Cubic HfNiBi from first principles

This crystal was modelled from ZrNiBi (F-43m) by replacing Zr by Hf.

Method
The geometry is from r2SCAN (our DFT code, 500 eV cutoff) under symmetry constraints. Values from the hybrid HSE06 (our DFT code), PBEsol (our DFT code) and the machine-learned potential PET-OMat-S follow a separate relaxation.

Computing times, on virtual CPUs of a shared AMD EPYC server
Method | k-points | One run
r2SCAN (our DFT code) | 11×11×11 | 30 s on 1 CPU
r2SCAN (VASP) | 11×11×11 | not given
PBEsol (our DFT code) | 11×11×11 | 18 s on 1 CPU
r2SCAN+SOC (VASP) | 11×11×11 | not given
TASK (VASP) | 11×11×11 | not given
SCAN (GPAW) | 11×11×11 | not given
HISS (our DFT code) | 9×9×9 | 34 s on 4 CPUs
HSE06 (our DFT code) | 9×9×9 | 33 s on 4 CPUs
RPA@PBEsol (VASP) | n/a | not given
PET-OMat-S | n/a | under 1 s on 1 CPU
One run is the wall time to compute the 3-atom cell from scratch, at fixed geometry with those k-points, plus any analysis of its bands, orbitals and charges, which differs between methods. The RPA's time for a cell covers about twenty starts of its program, on the primitive cell and several k-meshes, which count as one run.

The properties listed below are for a state with no moment on Ni. The Fermi velocity is from interpolated bands, which at times puts it 10 to 20% too low. HSE06 tends to make a metal's bands too wide and its moments too large, so a GGA is often nearer to measurement. The density of states is a broadened average over interpolated bands, and can be 20% or more from the value at the Fermi level itself.

Structure
The crystal is cubic (F-43m). Its primitive cell in extended XYZ format, in Å:
3
Lattice="0 3.1071 3.1071 3.1071 0 3.1071 3.1071 3.1071 0" pbc="T T T"
Ni 4.661 4.661 4.661
Hf 0 0 0
Bi 3.107 3.107 3.107

Stability
At 0 K, r2SCAN finds no imaginary vibration at the zone centre. The RPA's numerical error is about 5 meV per atom in a crystal with a clear gap and 15 in one without (40 in a magnetic metal), or at times three times that, so it doesn't resolve smaller differences. Its formation energies count from magnetic elements whose own energies can be 0.1 to 0.2 eV per atom off. In RPA@PBEsol (VASP), at the r2SCAN geometry and so with some strain energy, this crystal's formation energy from the elements is −0.251 eV/atom.

Properties
Property | r2SCAN | HSE06 | PBEsol | PET-OMat-S
Formation energy (eV/atom) | −0.234 | −0.318 | −0.256 | −0.173
Volume per atom (Å³) | 20.00 | 19.85 | 19.67 | 20.43
Bulk modulus (GPa) | n/a | 118 | 118 | 101
Density of states at E_F (states/eV per atom) | 0.57 | 0.44 | 0.59 | n/a
Shear modulus (GPa) | n/a | 44 | 41 | 35
Debye temperature from elasticity (K) | n/a | 233 | 223 | 209
Highest phonon at Γ (cm⁻¹) | 183 | 184 | 187 | 176
Mean Fermi velocity (10⁵ m/s) | 5.1 | 6.5 | 4.9 | n/a

It has no band gap in r2SCAN, and the states at the Fermi level are mainly Hf d and Ni d. It has none in HISS or HSE06 either.